Crystal record: Ni12Sn3Sb (Pmm2)

This crystal was modelled from Ag12Sn3Sb (Pmm2; itself made from Ag3Sn by substitution) by replacing Ag by Ni.

How was it computed?
Structure relaxed by PBEsol in the program VASP. Relaxed separately: the machine-learned potential MACE-MPA-0.

Computing times, on virtual CPUs of a shared Intel Xeon server
Method | k-points | One run
PBEsol (VASP) | 7×5×3 | 3.9 min on 2 CPUs
MACE-MPA-0 | n/a | under 1 s on 1 CPU
One run is the wall time to compute the 16-atom cell from scratch, at fixed geometry with those k-points, plus any analysis of its bands, orbitals and charges, which differs between methods.

The properties listed below are for a state with no moment on Ni. The density of states is a broadened average over interpolated bands, and can be 20% or more from the value at the Fermi level itself.

Where are the atoms?
The crystal is orthorhombic (Pmm2). Its primitive cell in extended XYZ format, in Å:
16
Lattice="4.2144 0 0 0 5.262 0 0 0 8.9611" pbc="T T T"
Ni 2.107 0 3.102
Ni 0 2.631 1.365
Ni 0 1.305 3.729
Ni 2.107 1.32 0.758
Ni 0 3.957 3.729
Ni 2.107 3.942 0.758
Ni 2.107 0 7.581
Ni 0 2.631 5.859
Ni 0 1.301 8.192
Ni 2.107 1.311 5.247
Ni 0 3.961 8.192
Ni 2.107 3.951 5.247
Sn 0 0 1.474
Sn 2.107 2.631 3.008
Sn 2.107 2.631 7.501
Sb 0 0 5.946

What is known of its stability?
At 0 K, MACE-MPA-0 finds no imaginary vibration in a supercell of 64 atoms.

What does the calculation predict?
Method | Formation energy (eV/atom) | Volume per atom (Å³) | Bulk modulus (GPa) | Density of states within 0.4 eV of E_F (states/eV per atom)
PBEsol | −0.223 | 12.42 | n/a | 0.83
MACE-MPA-0 | −0.166 | 12.90 | 165 | n/a

It has no band gap in PBEsol, and the states at the Fermi level are mainly Ni d.